Computed properties of CrGeO2 (R-3m)

CrGeO2 was modelled from MoGeO2 (R-3m) by replacing Mo by Cr.

Method
r2SCAN: meta-GGA DFT (VASP), gave the structure
PBEsol: plane-wave DFT (VASP), relaxed for itself
RPA@r2SCAN: random-phase approximation (VASP), at the r2SCAN geometry

Computing times, on virtual CPUs of a shared Intel Xeon server
Method | k-points | One run
r2SCAN (VASP) | 15×15×15 | not given
PBEsol (VASP) | 15×15×15 | not given
RPA@r2SCAN (VASP) | n/a | not given
PBEsol+DMFT (w2dynamics) | 14×14×14 | 6.9 min on 8 CPUs
One run is the wall time to compute the 4-atom cell from scratch, at fixed geometry with those k-points, plus any analysis of its bands, orbitals and charges, which differs between methods. The RPA's time for a cell covers about twenty starts of its program, on the primitive cell and several k-meshes, which count as one run. DMFT's k-points and times are for primitive cells, which can have fewer atoms, and one run covers its bands and all the iterations of its loop.

r2SCAN often misses the gap of magnetic compounds like this one. The RPA's numerical error is about 5 meV per atom in a crystal with a clear gap and 15 in one without (40 in a magnetic metal), or at times three times that, so it doesn't resolve smaller differences. Its formation energies count from magnetic elements whose own energies can be 0.1 to 0.2 eV per atom off. The density of states is a broadened average over interpolated bands, and can be 20% or more from the value at the Fermi level itself. The spins were started parallel, and another order may lie lower. A review of the runs doubts the density of states from PBEsol (VASP), as the average over energy may be far from the value at the Fermi level itself, and can even change the other way.

Structure
The crystal is trigonal (R-3m). Its primitive cell in POSCAR format:
CrGeO2
1.0
1.4768 2.5579 0
-1.4768 2.5579 0
0 -1.7053 6.2782
O Ge Cr
2 1 1
Direct
0.1123 0.1123 0.337
0.8877 0.8877 0.663
0 0 0
0.5 0.5 0.5

Stability
At 0 K, the machine-learned potential PET-OMat-S finds no imaginary vibration in a supercell of 16 atoms.

Properties
Property | r2SCAN | PBEsol | RPA@r2SCAN
Formation energy (eV/atom) | −1.713 | −1.500 | −1.592
Spin moment per atom (μB) | 0.74 | 0.72 | n/a
Volume per atom (Å³) | 11.86 | 11.71 | n/a
Density of states within 0.4 eV of E_F (states/eV per atom) | 0.12 | 0.36 | n/a

It has no band gap in r2SCAN, and the states at the Fermi level are mainly Ge p and Ge s. Dynamical mean-field theory (PBEsol+DMFT in w2dynamics; U = 5.7 eV and J = 0.7 eV on Cr d; a static U of 8 eV on O p) describes the paramagnet at 600 K. Such results depend on U and J, and some true Mott insulators stay metals. The paramagnet is a metal whose carriers scatter off the localised d electrons of Cr, so no mass enhancement is given. It has unscreened d moments of up to 2.9 μB.